Relaxed structures: ZrTi2In5

One point defect at a time was put into ZrTi2In5: Ti vacancy; In vacancy (next to 6 In, 4 Ti and 2 Zr); Zr-on-In antisite (next to 6 In, 4 Ti and 2 Zr). The perfect cell has 32 atoms. Its lattice was held, and the atoms relaxed.

ZrTi2In5 (I4/mmm), relaxed in PBEsol:
{"group": "I4/mmm", "cell": {"a": 4.251, "c": 17.736}, "sites": [["In", "2b", 0, 0, 0.5], ["In", "8g", 0, 0.5, 0.1342], ["Ti", "4e", 0, 0, 0.2446], ["Zr", "2a", 0, 0, 0]]}

A neutral Ti vacancy in ZrTi2In5 (I4/mmm), 32-atom cell, relaxed in r2SCAN:
31
Lattice="-8.573 0 0 0 8.573 0 2.1433 2.1433 -8.9634" pbc="T T T"
In -0.012 8.561 -8.954
In -4.272 4.301 -8.928
In -4.261 2.137 -6.594
In -0.025 2.144 -6.587
In -6.436 4.312 -6.594
In -6.429 8.548 -6.587
In -2.139 4.348 -6.475
In -4.225 6.434 -6.475
In -0.061 6.429 -6.469
In -2.144 8.512 -6.469
Ti -6.427 2.146 -4.628
Ti -2.146 2.143 -4.587
Ti -6.43 6.427 -4.587
Ti -4.336 4.237 -4.369
Ti 0.048 4.24 -4.365
Ti -4.333 8.621 -4.365
Ti 0.047 8.62 -4.375
In -2.144 4.3 -2.456
In -4.273 6.429 -2.456
In -4.293 2.143 -2.389
In 0.007 2.14 -2.383
In -6.43 4.28 -2.389
In -0.014 6.433 -2.446
In -6.433 8.58 -2.383
In -2.14 8.559 -2.446
Zr -0.011 4.297 -0.051
Zr -4.276 8.562 -0.051
In -2.156 2.156 -0.009
Zr -4.277 4.296 -0.023
In -6.417 6.417 -0.009
Zr -0.009 8.564 -0.015

A neutral Ti vacancy in ZrTi2In5 (I4/mmm), 32-atom cell, relaxed in PBEsol:
31
Lattice="-8.5026 0 0 0 8.5026 0 2.1257 2.1257 -8.8679" pbc="T T T"
In -0.012 8.491 -8.856
In -4.237 4.265 -8.831
In -4.228 2.118 -6.525
In -0.023 2.127 -6.519
In -6.384 4.274 -6.525
In -6.376 8.48 -6.519
In -2.121 4.311 -6.408
In -4.192 6.382 -6.408
In -0.06 6.376 -6.402
In -2.127 8.443 -6.402
Ti -6.375 2.128 -4.569
Ti -2.128 2.126 -4.536
Ti -6.377 6.374 -4.536
Ti -4.299 4.204 -4.326
Ti 0.046 4.206 -4.322
Ti -4.297 8.549 -4.322
Ti 0.047 8.549 -4.331
In -4.259 2.126 -2.36
In 0.008 2.122 -2.354
In -6.377 4.244 -2.36
In -2.127 4.267 -2.429
In -4.236 6.376 -2.429
In -0.014 6.381 -2.42
In -6.38 8.511 -2.354
In -2.122 8.488 -2.42
Zr -0.011 4.261 -0.053
Zr -4.241 8.492 -0.053
In -2.138 2.138 -0.009
Zr -4.242 4.261 -0.022
In -6.365 6.364 -0.009
Zr -0.009 8.494 -0.017

A neutral In vacancy (next to 6 In, 4 Ti and 2 Zr) in ZrTi2In5 (I4/mmm), 32-atom cell, relaxed in r2SCAN:
31
Lattice="-8.573 0 0 0 8.573 0 2.1433 2.1433 -8.9634" pbc="T T T"
In -4.193 4.285 -8.865
In -0.092 4.287 -8.871
In -4.321 8.575 -8.918
In 0.035 8.572 -8.925
In -4.194 2.241 -6.577
In -0.091 2.241 -6.581
In -6.43 4.288 -6.581
In -4.194 6.331 -6.573
In -0.092 6.331 -6.574
In -6.43 8.571 -6.568
In -2.143 8.571 -6.572
Ti -6.437 2.144 -4.618
Ti -2.138 2.168 -4.6
Ti -6.435 6.429 -4.608
Ti -2.14 6.405 -4.591
Ti -4.313 4.282 -4.353
Ti -4.287 8.576 -4.388
Ti 0 8.585 -4.384
Ti 0.027 4.277 -4.35
In -4.285 2.135 -2.425
In -0.002 2.137 -2.374
In -6.434 4.281 -2.378
In -2.14 4.281 -2.418
In -4.286 6.437 -2.423
In -0.001 6.437 -2.408
In -6.434 8.579 -2.401
In -2.14 8.58 -2.397
Zr -4.283 4.348 -0.063
Zr -4.284 8.511 -0.054
Zr -0.002 0.029 -0.006
Zr -0.003 4.258 -0.013

A neutral In vacancy (next to 6 In, 4 Ti and 2 Zr) in ZrTi2In5 (I4/mmm), 32-atom cell, relaxed in PBEsol:
31
Lattice="-8.5026 0 0 0 8.5026 0 2.1257 2.1257 -8.8679" pbc="T T T"
In -4.156 4.25 -8.775
In -0.095 4.252 -8.78
In -4.285 8.504 -8.821
In 0.034 8.503 -8.826
In -4.154 2.23 -6.509
In -0.095 2.228 -6.515
In -6.376 4.253 -6.512
In -4.154 6.273 -6.506
In -0.097 6.272 -6.508
In -6.377 8.5 -6.504
In -2.126 8.501 -6.498
Ti -6.385 2.124 -4.568
Ti -6.382 6.378 -4.559
Ti -2.119 2.16 -4.545
Ti -2.122 6.342 -4.535
Ti -4.271 4.248 -4.306
Ti 0.02 4.241 -4.304
Ti -4.255 8.506 -4.347
Ti 0.004 8.516 -4.344
In -4.251 2.117 -2.396
In -6.382 4.246 -2.354
In -2.122 4.246 -2.381
In -4.252 6.385 -2.392
In 0 6.385 -2.379
In -6.382 8.509 -2.374
In -2.122 8.509 -2.374
In -0.001 2.118 -2.345
Zr -4.249 4.314 -0.067
Zr -4.249 8.44 -0.057
Zr -0.002 0.029 -0.006
Zr -0.002 4.222 -0.014

A neutral Zr-on-In antisite (next to 6 In, 4 Ti and 2 Zr) in ZrTi2In5 (I4/mmm), 32-atom cell, relaxed in r2SCAN:
32
Lattice="-8.573 0 0 0 8.573 0 2.1433 2.1433 -8.9634" pbc="T T T"
In -4.261 4.295 -8.936
In -0.026 4.29 -8.937
In -4.31 8.565 -8.931
In 0.024 8.571 -8.934
In -4.269 2.162 -6.554
In -6.432 4.289 -6.569
Zr -2.143 4.29 -6.646
In -6.432 8.569 -6.581
In -0.018 2.161 -6.546
In -4.268 6.412 -6.543
In -0.019 6.412 -6.536
In -2.142 8.568 -6.543
Ti -6.429 2.103 -4.595
Ti -2.147 2.156 -4.584
Ti -2.149 6.417 -4.556
Ti -6.426 6.469 -4.573
Ti -4.247 4.295 -4.418
Ti -0.039 4.28 -4.407
Ti -4.329 8.568 -4.37
Ti 0.045 8.577 -4.362
In 0.007 2.149 -2.402
In -4.292 2.152 -2.431
In -6.433 4.278 -2.43
In -2.14 4.275 -2.386
In -4.292 6.424 -2.38
In 0.006 6.422 -2.399
In -6.432 8.584 -2.37
In -2.14 8.584 -2.401
Zr -0.001 0.007 -0.019
Zr -4.285 4.325 -0.029
Zr 0 4.278 -0.01
Zr -4.284 8.533 -0.035

A neutral Zr-on-In antisite (next to 6 In, 4 Ti and 2 Zr) in ZrTi2In5 (I4/mmm), 32-atom cell, relaxed in PBEsol:
32
Lattice="-8.5026 0 0 0 8.5026 0 2.1257 2.1257 -8.8679" pbc="T T T"
In -4.224 4.259 -8.84
In -0.028 4.254 -8.84
In -4.272 8.495 -8.84
In 0.021 8.501 -8.842
Zr -2.126 4.255 -6.567
In -4.234 2.143 -6.489
In -0.018 2.142 -6.482
In -6.379 4.254 -6.502
In -4.233 6.361 -6.479
In -0.018 6.36 -6.469
In -6.38 8.499 -6.516
In -2.124 8.499 -6.475
Ti -6.378 2.086 -4.545
Ti -2.127 2.145 -4.533
Ti -6.37 6.416 -4.522
Ti -2.134 6.358 -4.506
Ti -0.043 4.244 -4.366
Ti -4.208 4.258 -4.379
Ti -4.293 8.498 -4.328
Ti 0.044 8.508 -4.319
In -4.256 2.135 -2.401
In 0.007 2.132 -2.368
In -6.379 4.242 -2.405
In -2.124 4.239 -2.355
In -4.257 6.37 -2.353
In 0.006 6.369 -2.371
In -2.124 8.514 -2.375
In -6.378 8.513 -2.342
Zr -0.002 0.007 -0.019
Zr 0 4.243 -0.009
Zr -4.25 4.289 -0.021
Zr -4.248 8.464 -0.031
